Tetragonal Co4Ti4Si7 from first principles

The starting structure is Materials Project mp-1193657.

VASP relaxed the atoms and the lattice in PBE, with PBE PAW potentials (Si, Ti_pv, Co), a 520 eV cutoff, Gaussian smearing of 0.1 eV and 6×6×6 k-points along the computed cell's own vectors. The spins are collinear and spin–orbit coupling is left out, so no moment has an orbital part. An atom's moment is the part within a sphere round it, so the atoms' moments needn't add up to the cell's.

Computing times, on virtual CPUs of a shared Intel Xeon server
Method | k-points | Work | Runs | Total CPU time
PBE (VASP) | 6×6×6 | 1 cell of 30 atoms, relaxed | 4 | 11 h
A total includes any relaxation, mostly from another method's geometry, and further runs for band edges, spin states, other properties or references, whose cells and meshes can differ.

The PBE formation energy is against the pure elements, each relaxed by the same method, and has no fitted corrections. In a test on known compounds, such values lay typically 0.05 eV per atom from measured enthalpies, and over 0.18 in one case of ten. It doesn't show whether the crystal is stable against other compounds.

The crystal is tetragonal, I4/mmm (No. 139), with a = 12.508 Å, c = 4.924 Å. These and the sites are of the conventional cell, and the computed one has 30 atoms.

Element | Site | Position | Spin moment in PBE (μB)
Si | 8h | 0.2934, 0.2934, 0 | 0.00
Si | 8i | 0, 0.2937, 0 | 0.00
Si | 8j | 0.0945, 1/2, 0 | 0.00
Si | 4e | 0, 0, 0.2503 | 0.00
Ti | 8h | 0.1356, 0.1356, 0 | 0.00
Ti | 8j | 0, 0.1929, 1/2 | 0.00
Co | 16k | 0.1494, 0.3506, 1/4 | 0.00

Property | Method and value
Net spin moment of the 30-atom cell | PBE gives 0.00 μB
Formation energy | PBE gives −0.759 eV/atom
Volume | PBE gives 12.84 Å³ per atom

In PBE the state given has no atom with a moment of 0.1 μB or more, and no gap or one of under 0.1 eV. Its spins started with sizes of 2.5 μB on Co. The crystal was first relaxed from a start with parallel spins, and two other patterns of signs were then tried at that geometry. Both ended with much the same moments as the first. An order that wasn't tried may lie lower. The relaxation kept the symmetry of the atoms and their starting spins. Any distortions of under 0.02 Å were then averaged out.